Hexagonal Mo4GaC2P from first principles

Mo4GaC2P was derived from Nb4SiC2P (P-6m2) by replacing Nb by Mo, then replacing Si by Ga.

How was it computed?
VASP relaxed the cell in r2SCAN, with PBE PAW potentials (C, P, Ga_d, Mo_sv), a 520 eV cutoff, Gaussian smearing of 0.1 eV. A copy was also relaxed with PBEsol (VASP).

Computing times, on virtual CPUs of a shared Intel Xeon server
Method | k-points | One run
r2SCAN (VASP) | 15×15×3 | not given
PBEsol (VASP) | 15×15×3 | not given
SCAN (GPAW) | 15×15×3 | 2.4 min on 6 CPUs
SCAN+rVV10 (VASP) | 15×15×3 | not given
RPA@r2SCAN (VASP) | n/a | not given
PBEsol+DMFT (w2dynamics) | 18×18×4 | not given
One run is the wall time to compute the 8-atom cell from scratch, at fixed geometry with those k-points, plus any analysis of its bands, orbitals and charges, which differs between methods. The RPA's time for a cell covers about twenty starts of its program, on the primitive cell and several k-meshes, which count as one run. DMFT's k-points and times are for primitive cells, which can have fewer atoms, and one run covers its bands and all the iterations of its loop.

The formation energy's elemental references include diamond-cubic C and orthorhombic P. Optical values are for the mean permittivity over polarisations, from direct transitions, broadened by 0.1 eV or more, and lack excitons, local fields and phonons. They have a k-mesh of their own (24×24×6), which can leave them a few per cent off. Free electrons have Gaussian fillings of 0.2 eV here, and an assumed damping of 0.1 eV. In tests on known metals, the reflectance of orange or red light was typically 5 points off, but up to 30 in coloured ones such as copper and gold.

Where are the atoms?
The crystal is hexagonal (P-6m2). Its primitive cell in JSON:
{"lattice_angstrom": [[3.1536, 0.0, 0.0], [-1.5768, 2.7311, 0.0], [0.0, 0.0, 12.1524]], "species": ["C", "C", "Ga", "P", "Mo", "Mo", "Mo", "Mo"], "fractional": [[0.6667, 0.3333, 0.2589], [0.6667, 0.3333, 0.7411], [0.0, 0.0, 0.0], [0.3333, 0.6667, 0.5], [0.0, 0.0, 0.3587], [0.0, 0.0, 0.6413], [0.3333, 0.6667, 0.1752], [0.3333, 0.6667, 0.8248]]}

What does the calculation predict?
Property | Method and value
Formation energy (eV/atom) | r2SCAN gives −0.194, PBEsol gives −0.242
Volume per atom (Å³) | r2SCAN gives 13.08, PBEsol gives 12.77
Reflectance at 589 nm (%) | r2SCAN gives 54.3, PBEsol gives 55.5
Refractive index at 589 nm | r2SCAN gives 2.81, PBEsol gives 2.83

It has no band gap in r2SCAN, and the states at the Fermi level are mainly Mo d. Dynamical mean-field theory (PBEsol+DMFT in w2dynamics; U = 3.2 eV and J = 0.53 eV on Mo d; a static U of 2 eV on P p) describes the paramagnet at 600 K. Such results depend on U and J, and some true Mott insulators stay metals. The paramagnet is a Fermi liquid. It has a mass enhancement of 1.1 and no large unscreened d moment.

What is known of its stability?
At 0 K, the machine-learned potential PET-OMat-S finds no imaginary vibration in a supercell of 32 atoms. The RPA's numerical error is about 5 meV per atom in a crystal with a clear gap and 15 in one without, or at times three times that, so it doesn't resolve smaller differences. In RPA@r2SCAN (VASP), at the r2SCAN geometry, this crystal's formation energy from the elements is −0.178 eV/atom.